Cubic Ge5SnN8 from first principles

This crystal was derived from Ge5SiN8 (F-43m; itself made from Ge3N4 by substitution) by replacing Si by Sn.

The geometry is from PBE (Quantum ESPRESSO, 60 Ry cutoff) under symmetry constraints. Single-point runs followed with the hybrid HSE06@PBE (GPAW) and GLLB-SC (GPAW). Values from the machine-learned potential SevenNet-0 follow a separate relaxation.

Computing times, on virtual CPUs of a shared server
Method | k-points | One run
PBE (Quantum ESPRESSO) | 6×6×6 | not given
GLLB-SC (GPAW) | 6×6×6 | 2.7 min on 2 CPUs
HSE06@PBE (GPAW) | 3×3×3 | 2.1 min on 4 CPUs
SevenNet-0 | n/a | under 1 s on 1 CPU
One run is the wall time to compute the 14-atom cell from scratch, at fixed geometry with those k-points, plus any analysis of its bands, orbitals and charges, which differs between methods.

data_Ge5SnN8
_symmetry_space_group_name_H-M 'F-43m'
_symmetry_Int_Tables_number 216
_cell_length_a 8.468
_cell_length_b 8.468
_cell_length_c 8.468
_cell_angle_alpha 90
_cell_angle_beta 90
_cell_angle_gamma 90
loop_
_atom_site_label
_atom_site_fract_x
_atom_site_fract_y
_atom_site_fract_z
N1 0.1108 0.1108 0.1108
N2 0.1334 0.1334 0.6334
Sn1 0.25 0.25 0.25
Ge1 0.1241 0.1241 0.8759
Ge2 0 0 0.5

Sn has 4 N at 2.04 Å.

Band gap (eV): PBE gives 1.39, HSE06@PBE gives 2.49, GLLB-SC gives 2.34
Formation energy (eV/atom): PBE gives 0.126, SevenNet-0 gives 0.043
Volume per atom (Å³): PBE gives 10.84, SevenNet-0 gives 10.90
Bulk modulus (GPa): SevenNet-0 gives 206

In PBE the gap is nearly direct; the valence edge is mainly N p; the conduction edge is mainly Ge s and N s.

At 0 K, SevenNet-0 finds no imaginary vibration at the zone centre. In PBE it is unstable against its elements.